Computed properties of ScTaAl2 (Pmn21)

ScTaAl2 was built from ScTaSn2 (Pmn21; itself made from TiSi by substitution) by replacing Sn by Al.

Method
We optimised the atoms and lattice with plane-wave PBEsol in VASP, keeping the symmetry. For comparison we relaxed it with the machine-learned potential PET-OMat-S.

Computing times, on virtual CPUs of a shared server
Method | k-points | One run
PBEsol (VASP) | 8×5×6 | 2.2 min on 1 CPU
PET-OMat-S | n/a | under 1 s on 1 CPU
One run is the wall time to compute the 8-atom cell from scratch, at fixed geometry with those k-points, plus any analysis of its bands, orbitals and charges, which differs between methods.

The density of states is a broadened average over interpolated bands, and can be 20% or more from the value at the Fermi level itself.

Structure
data_ScTaAl2
_symmetry_space_group_name_H-M 'Pmn21'
_symmetry_Int_Tables_number 31
_cell_length_a 3.777
_cell_length_b 7.423
_cell_length_c 5.235
_cell_angle_alpha 90
_cell_angle_beta 90
_cell_angle_gamma 90
loop_
_atom_site_label
_atom_site_fract_x
_atom_site_fract_y
_atom_site_fract_z
Sc1 0 0.0648 0.3691
Al1 0 0.2274 0.8452
Al2 0 0.7011 0.6554
Ta1 0 0.5541 0.1303

Properties
Property | PBEsol | PET-OMat-S
Formation energy (eV/atom) | −0.155 | −0.188
Volume per atom (Å³) | 18.35 | 18.77
Density of states within 0.4 eV of E_F (states/eV per atom) | 0.66 | n/a

It has no band gap in PBEsol, and the states at the Fermi level are mainly Sc d and Ta d.

Stability
At 0 K, PET-OMat-S finds it unstable against strain.